Sc4O4SSe (P2/m)

Sc4O4SSe was derived from Sm4O4SSe (P2/m; itself made from Sm2O2Se by substitution) by replacing Sm by Sc.

Method
Structure relaxed by PBE in a DFT program. Also run on that structure: the hybrid HSE06 and r2SCAN. Relaxed separately: the machine-learned potential SevenNet-0+D3(BJ).

Computing times, on virtual CPUs of a shared Intel Xeon (Granite Rapids) server
Method | k-points | One run
PBE | 4×7×4 | 60 s on 1 CPU
r2SCAN | 4×7×4 | 42 s on 1 CPU
HSE06 | 2×4×2 | 2.4 min on 1 CPU
SevenNet-0+D3(BJ) | n/a | under 1 s on 1 CPU
One run is the wall time to compute the 10-atom cell from scratch, at fixed geometry with those k-points, plus any analysis of its bands, orbitals and charges, which differs between methods.

The HSE06 k-mesh misses a band edge, which was reached by a step of 0.10 eV along the PBE bands. The formation energy's elemental references include the S8 molecule. In PBE, the conduction edge lies off the points of symmetry and was only roughly located, which at times puts the electron mass 10% or more off.

Structure
data_Sc4O4SSe
_symmetry_space_group_name_H-M 'P2/m'
_symmetry_Int_Tables_number 10
_cell_length_a 6.19
_cell_length_b 3.57
_cell_length_c 6.392
_cell_angle_alpha 90
_cell_angle_beta 90.07
_cell_angle_gamma 90
loop_
_atom_site_label
_atom_site_fract_x
_atom_site_fract_y
_atom_site_fract_z
O1 0.3319 0 0.3715
O2 0.1654 0.5 0.6277
S1 0 0 0
Se1 0.5 0.5 0
Sc1 0.6692 0 0.2944
Sc2 0.1637 0.5 0.2884

Properties
Property | Method and value
Band gap (eV) | PBE gives 1.48, HSE06 gives 2.57, r2SCAN gives 1.82
Formation energy (eV/atom) | PBE gives −2.968, SevenNet-0+D3(BJ) gives −3.138
Volume per atom (Å³) | PBE gives 14.12, SevenNet-0+D3(BJ) gives 13.78
Bulk modulus (GPa) | PBE gives 131, SevenNet-0+D3(BJ) gives 143
Harmonic-mean electron mass (m_e) | PBE gives 0.800
Harmonic-mean hole mass (m_e) | PBE gives 0.58
Shear modulus (GPa) | PBE gives 70, SevenNet-0+D3(BJ) gives 59

In PBE the gap is indirect; the valence edge is mainly Se p and S p; the conduction edge is mainly Sc d.

Stability
At 0 K, PBE finds no imaginary vibration at the zone centre.